Relaxed structures: Sc4PSeS2

The S and Se atoms of Sc4PSeS2 were arranged in different patterns on the sites that they share. All patterns used one cell of 16 atoms with 6 of these sites, and the atoms and the lattice relaxed.

Sc4PSeS2 (Imma), Imma order with 62% unlike pairs, relaxed in PBEsol (VASP):
{"group": "Imma", "cell": {"a": 7.402, "b": 10.507, "c": 7.435}, "sites": [["P", "4d", 0.25, 0.25, 0.75], ["S", "4b", 0, 0, 0.5], ["S", "4c", 0.25, 0.25, 0.25], ["Sc", "4e", 0, 0.25, 0.5077], ["Sc", "4e", 0, 0.25, 0.9912], ["Sc", "8g", 0.25, 0.0058, 0.75], ["Se", "4a", 0, 0, 0]]}

Sc4PSeS2 (Cmmm), relaxed in r2SCAN (VASP):
{"group": "Cmmm", "cell": {"a": 7.557, "b": 10.639, "c": 3.738}, "sites": [["P", "2a", 0, 0, 0], ["S", "4f", 0.25, 0.25, 0.5], ["Sc", "4h", 0.2308, 0, 0.5], ["Sc", "4i", 0, 0.2389, 0], ["Se", "2b", 0, 0.5, 0]]}

Sc4PSeS2 (Cmmm), relaxed in PBEsol (VASP):
{"group": "Cmmm", "cell": {"a": 7.461, "b": 10.507, "c": 3.691}, "sites": [["P", "2a", 0, 0, 0], ["S", "4f", 0.25, 0.25, 0.5], ["Sc", "4h", 0.2324, 0, 0.5], ["Sc", "4i", 0, 0.24, 0], ["Se", "2b", 0, 0.5, 0]]}

Sc4PSeS2 (Imma), Imma order with 46% unlike pairs, relaxed in r2SCAN (VASP):
{"group": "Imma", "cell": {"a": 7.506, "b": 7.513, "c": 10.632}, "sites": [["P", "4a", 0, 0, 0], ["S", "4b", 0, 0, 0.5], ["S", "4c", 0.25, 0.25, 0.25], ["Sc", "8h", 0, 0.0157, 0.244], ["Sc", "8i", 0.2406, 0.25, 0.0067], ["Se", "4d", 0.25, 0.25, 0.75]]}

Sc4PSeS2 (Imma), Imma order with 46% unlike pairs, relaxed in PBEsol (VASP):
{"group": "Imma", "cell": {"a": 7.401, "b": 7.427, "c": 10.496}, "sites": [["P", "4a", 0, 0, 0], ["S", "4b", 0, 0, 0.5], ["S", "4d", 0.25, 0.25, 0.75], ["Sc", "8h", 0, 0.0161, 0.7544], ["Sc", "8i", 0.243, 0.25, 0.9929], ["Se", "4c", 0.25, 0.25, 0.25]]}
